Relaxed structures: UPdCu4

The amount of Ti in UPdCu4 was varied, by putting it in place of one U atom in cells of 48 and 24 atoms. In each cell the atoms and the lattice relaxed.

UPdCu4 (F-43m), relaxed in PBEsol+SOC:
{"group": "F-43m", "cell": {"a": 6.938}, "sites": [["Cu", "16e", 0.1242, 0.1242, 0.6242], ["Pd", "4c", 0.25, 0.25, 0.25], ["U", "4a", 0, 0, 0]]}

UPdCu4 (F-43m), relaxed in r2SCAN+D3(BJ):
{"group": "F-43m", "cell": {"a": 6.928}, "sites": [["Cu", "16e", 0.1242, 0.1242, 0.6242], ["Pd", "4c", 0.25, 0.25, 0.25], ["U", "4a", 0, 0, 0]]}

UPdCu4 (F-43m), relaxed in HSE06:
{"group": "F-43m", "cell": {"a": 6.988}, "sites": [["Cu", "16e", 0.1243, 0.1243, 0.6243], ["Pd", "4c", 0.25, 0.25, 0.25], ["U", "4a", 0, 0, 0]]}

Ti substituting for U in UPdCu4 (F-43m), 25% Ti, relaxed in r2SCAN:
{"group": "P-43m", "cell": {"a": 6.911}, "sites": [["Cu", "4e", 0.3753, 0.3753, 0.3753], ["Cu", "12i", 0.1217, 0.1217, 0.3705], ["Pd", "4e", 0.2497, 0.2497, 0.7503], ["Ti", "1a", 0, 0, 0], ["U", "3c", 0, 0.5, 0.5]]}

Ti substituting for U in UPdCu4 (F-43m), 25% Ti, relaxed in PBEsol:
{"group": "P-43m", "cell": {"a": 6.872}, "sites": [["Cu", "4e", 0.3753, 0.3753, 0.3753], ["Cu", "12i", 0.1219, 0.1219, 0.3709], ["Pd", "4e", 0.2501, 0.2501, 0.7499], ["Ti", "1a", 0, 0, 0], ["U", "3c", 0, 0.5, 0.5]]}

Ti substituting for U in UPdCu4 (F-43m), 25% Ti, relaxed in r2SCAN+D3(BJ):
{"group": "P-43m", "cell": {"a": 6.864}, "sites": [["Cu", "4e", 0.3753, 0.3753, 0.3753], ["Cu", "12i", 0.1218, 0.1218, 0.3706], ["Pd", "4e", 0.2494, 0.2494, 0.7506], ["Ti", "1a", 0, 0, 0], ["U", "3c", 0, 0.5, 0.5]]}
